Relaxed structures: FePdB2

Biaxial strain was applied to FePdB2 in the (001) plane. Positive strain is tensile. Indices refer to the conventional cell of the ordered crystal (Amm2). The atoms and the rest of the lattice relaxed, so that the only stress is the imposed one.

FePdB2 (Amm2), -1.2% biaxial strain in the (001) plane, spin-polarized, relaxed in PBE (GPAW):
{"group": "Amm2", "cell": {"a": 3.022, "b": 3.05, "c": 8.075}, "sites": [["B", "2a", 0, 0, 0.4483], ["B", "2b", 0.5, 0, 0.5724], ["Fe", "2a", 0, 0, 0.1316], ["Pd", "2b", 0.5, 0, 0.8477]]}

FePdB2 (Amm2), +1.2% biaxial strain in the (001) plane, spin-polarized, relaxed in PBE (GPAW):
{"group": "Amm2", "cell": {"a": 3.095, "b": 3.124, "c": 7.794}, "sites": [["B", "2a", 0, 0, 0.4442], ["B", "2b", 0.5, 0, 0.5699], ["Fe", "2a", 0, 0, 0.1362], ["Pd", "2b", 0.5, 0, 0.8497]]}

FePdB2 (Amm2), +2.4% biaxial strain in the (001) plane, spin-polarized, relaxed in PBE (GPAW):
{"group": "Amm2", "cell": {"a": 3.132, "b": 3.161, "c": 7.67}, "sites": [["B", "2a", 0, 0, 0.4424], ["B", "2b", 0.5, 0, 0.5686], ["Fe", "2a", 0, 0, 0.1385], ["Pd", "2b", 0.5, 0, 0.8505]]}

FePdB2 (Amm2), +2.4% biaxial strain in the (001) plane, other dimensions held, spin-polarized, relaxed in PBE (GPAW):
{"group": "Amm2", "cell": {"a": 3.132, "b": 3.161, "c": 7.928}, "sites": [["B", "2a", 0, 0, 0.4475], ["B", "2b", 0.5, 0, 0.569], ["Fe", "2a", 0, 0, 0.1342], ["Pd", "2b", 0.5, 0, 0.8494]]}
